Relaxed structures: AgGaSe2

In AgGaSe2, every Se atom was replaced by S or Te. Each began in the structure of AgGaSe2, and the atoms and the lattice relaxed within its symmetry.

AgGaSe2 (I-42d), relaxed in PBEsol (VASP):
{"group": "I-42d", "cell": {"a": 5.917, "c": 11.105}, "sites": [["Ag", "4a", 0, 0, 0], ["Ga", "4b", 0, 0, 0.5], ["Se", "8d", 0.225, 0.75, 0.625]]}

AgGaSe2 (I-42d), relaxed in vdW-DF-C09 (SIESTA):
{"group": "I-42d", "cell": {"a": 6.039, "c": 11.096}, "sites": [["Ag", "4a", 0, 0, 0], ["Ga", "4b", 0, 0, 0.5], ["Se", "8d", 0.2229, 0.75, 0.625]]}

AgGaTe2 (I-42d), relaxed in vdW-DF-C09 (SIESTA):
{"group": "I-42d", "cell": {"a": 6.374, "c": 12.197}, "sites": [["Ag", "4a", 0, 0, 0], ["Ga", "4b", 0, 0, 0.5], ["Te", "8d", 0.2349, 0.75, 0.625]]}

AgGaS2 (I-42d), held on the lattice of AgGaSe2, relaxed in PBEsol (VASP):
{"group": "I-42d", "cell": {"a": 5.917, "c": 11.104}, "sites": [["Ag", "4a", 0, 0, 0], ["Ga", "4b", 0, 0, 0.5], ["S", "8d", 0.211, 0.75, 0.625]]}

AgGaS2 (I-42d), held on the lattice of AgGaSe2, relaxed in PBE (GPAW):
{"group": "I-42d", "cell": {"a": 6.048, "c": 11.294}, "sites": [["Ag", "4a", 0, 0, 0], ["Ga", "4b", 0, 0, 0.5], ["S", "8d", 0.2068, 0.75, 0.625]]}
